Relaxed structures: MnZn

Films of MnZn with (110) faces were cut to different thicknesses. Each has the bulk's composition, and bare surfaces. The in-plane lattice was held at the bulk's, and all atoms relaxed.

The (110) surface of MnZn (Pm-3m), 4.2 Å film, spin-polarized, relaxed in PBEsol (GPAW):
4
Lattice="2.9392 0 0 0 4.1567 0 0 0 15.0762" pbc="T T F"
Zn 1.47 0 6.197
Mn 0 2.078 6.76
Mn 0 0 8.316
Zn 1.47 2.078 8.879

The (110) surface of MnZn (Pm-3m), 6.2 Å film, spin-polarized, relaxed in PBEsol (GPAW):
6
Lattice="2.9392 0 0 0 4.1567 0 0 0 17.1523" pbc="T T F"
Zn 1.47 0 6.409
Mn 0 2.078 6.506
Mn 0 0 8.576
Zn 1.47 2.078 8.576
Mn 0 2.078 10.646
Zn 1.47 0 10.743

The (110) surface of MnZn (Pm-3m), 8.3 Å film, spin-polarized, relaxed in PBEsol (GPAW):
8
Lattice="2.9392 0 0 0 4.1567 0 0 0 19.2285" pbc="T T F"
Zn 1.47 0 6.275
Mn 0 2.078 6.583
Mn 0 0 8.444
Zn 1.47 2.078 8.695
Zn 1.47 0 10.534
Mn 0 2.078 10.784
Mn 0 0 12.645
Zn 1.47 2.078 12.953

The (110) surface of MnZn (Pm-3m), 10.4 Å film, spin-polarized, relaxed in PBEsol (GPAW):
10
Lattice="2.9392 0 0 0 4.1567 0 0 0 21.3046" pbc="T T F"
Zn 1.47 0 6.373
Mn 0 2.078 6.517
Mn 0 0 8.539
Zn 1.47 2.078 8.595
Zn 1.47 0 10.652
Mn 0 2.078 10.652
Zn 1.47 2.078 12.71
Mn 0 0 12.766
Mn 0 2.078 14.787
Zn 1.47 0 14.932
